Relaxed structures: Cs2Tl3Br5

In Cs2Tl3Br5, one Br atom in 15 (next to 2 Tl) was replaced by S or Se. All runs used one cell of 30 atoms, in which the atoms and the lattice relaxed.

S substituting for Br (next to 2 Tl) in Cs2Tl3Br5 (C2/m), 1 in 15, spin-polarized, relaxed in HSE06:
{"group": "C2/m", "cell": {"a": 17.211, "b": 14.732, "c": 12.356, "beta": 124.9}, "sites": [["Br", "4h", 0, 0.1645, 0.5], ["Br", "4i", 0.0925, 0.5, 0.9119], ["Br", "4i", 0.2031, 0, 0.3001], ["Br", "8j", 0.0957, 0.1671, 0.9174], ["Br", "8j", 0.1948, 0.3457, 0.3132], ["Cs", "4i", 0.1724, 0, 0.7662], ["Cs", "8j", 0.1676, 0.3324, 0.7613], ["S", "2d", 0, 0.5, 0.5], ["Tl", "2a", 0, 0, 0], ["Tl", "4g", 0, 0.3371, 0], ["Tl", "4i", 0.0996, 0.5, 0.3885], ["Tl", "8j", 0.1132, 0.1659, 0.3671]]}

S substituting for Br (next to 2 Tl) in Cs2Tl3Br5 (C2/m), 1 in 15, spin-polarized, relaxed in PBEsol:
{"group": "C2/m", "cell": {"a": 16.802, "b": 14.353, "c": 11.974, "beta": 124.98}, "sites": [["Br", "4h", 0, 0.1624, 0.5], ["Br", "4i", 0.0923, 0.5, 0.9137], ["Br", "4i", 0.2039, 0, 0.3011], ["Br", "8j", 0.097, 0.1673, 0.922], ["Br", "8j", 0.1973, 0.3465, 0.3134], ["Cs", "4i", 0.1703, 0, 0.7669], ["Cs", "8j", 0.1647, 0.3322, 0.7575], ["S", "2d", 0, 0.5, 0.5], ["Tl", "2a", 0, 0, 0], ["Tl", "4g", 0, 0.3362, 0], ["Tl", "4i", 0.1003, 0.5, 0.3872], ["Tl", "8j", 0.1131, 0.1668, 0.3648]]}

S substituting for Br (next to 2 Tl) in Cs2Tl3Br5 (C2/m), 1 in 15, spin-polarized, relaxed in r2SCAN:
{"group": "C2/m", "cell": {"a": 17.156, "b": 14.511, "c": 12.216, "beta": 125.03}, "sites": [["Br", "4h", 0, 0.1626, 0.5], ["Br", "4i", 0.093, 0.5, 0.9133], ["Br", "4i", 0.2041, 0, 0.3011], ["Br", "8j", 0.0972, 0.1675, 0.9219], ["Br", "8j", 0.1974, 0.3461, 0.3134], ["Cs", "4i", 0.1706, 0, 0.767], ["Cs", "8j", 0.1661, 0.3311, 0.7585], ["S", "2d", 0, 0.5, 0.5], ["Tl", "2a", 0, 0, 0], ["Tl", "4g", 0, 0.3369, 0], ["Tl", "4i", 0.0993, 0.5, 0.3873], ["Tl", "8j", 0.1127, 0.1665, 0.3649]]}

Se substituting for Br (next to 2 Tl) in Cs2Tl3Br5 (C2/m), 1 in 15, spin-polarized, relaxed in HSE06:
{"group": "C2/m", "cell": {"a": 17.265, "b": 14.736, "c": 12.412, "beta": 124.96}, "sites": [["Br", "4h", 0, 0.1636, 0.5], ["Br", "4i", 0.0926, 0.5, 0.9132], ["Br", "4i", 0.2011, 0, 0.3015], ["Br", "8j", 0.0946, 0.1672, 0.9161], ["Br", "8j", 0.1964, 0.3451, 0.3108], ["Cs", "4i", 0.171, 0, 0.7661], ["Cs", "8j", 0.1703, 0.3313, 0.7643], ["Se", "2d", 0, 0.5, 0.5], ["Tl", "2a", 0, 0, 0], ["Tl", "4g", 0, 0.3373, 0], ["Tl", "4i", 0.1027, 0.5, 0.3825], ["Tl", "8j", 0.1129, 0.167, 0.3679]]}

Se substituting for Br (next to 2 Tl) in Cs2Tl3Br5 (C2/m), 1 in 15, spin-polarized, relaxed in PBEsol:
{"group": "C2/m", "cell": {"a": 16.861, "b": 14.341, "c": 12.043, "beta": 125.08}, "sites": [["Br", "4h", 0, 0.1624, 0.5], ["Br", "4i", 0.0926, 0.5, 0.9149], ["Br", "4i", 0.2023, 0, 0.3025], ["Br", "8j", 0.0953, 0.1673, 0.9198], ["Br", "8j", 0.1986, 0.3457, 0.3107], ["Cs", "4i", 0.169, 0, 0.7665], ["Cs", "8j", 0.1678, 0.3309, 0.7614], ["Se", "2d", 0, 0.5, 0.5], ["Tl", "2a", 0, 0, 0], ["Tl", "4g", 0, 0.3365, 0], ["Tl", "4i", 0.1033, 0.5, 0.3819], ["Tl", "8j", 0.1132, 0.1678, 0.3664]]}

Se substituting for Br (next to 2 Tl) in Cs2Tl3Br5 (C2/m), 1 in 15, spin-polarized, relaxed in r2SCAN:
{"group": "C2/m", "cell": {"a": 17.216, "b": 14.501, "c": 12.287, "beta": 125.13}, "sites": [["Br", "4h", 0, 0.1625, 0.5], ["Br", "4i", 0.0936, 0.5, 0.9148], ["Br", "4i", 0.2021, 0, 0.3025], ["Br", "8j", 0.0953, 0.1675, 0.9196], ["Br", "8j", 0.1986, 0.3456, 0.3106], ["Cs", "4i", 0.169, 0, 0.7665], ["Cs", "8j", 0.1693, 0.33, 0.7624], ["Se", "2d", 0, 0.5, 0.5], ["Tl", "2a", 0, 0, 0], ["Tl", "4g", 0, 0.3371, 0], ["Tl", "4i", 0.1021, 0.5, 0.3815], ["Tl", "8j", 0.1129, 0.1678, 0.3668]]}
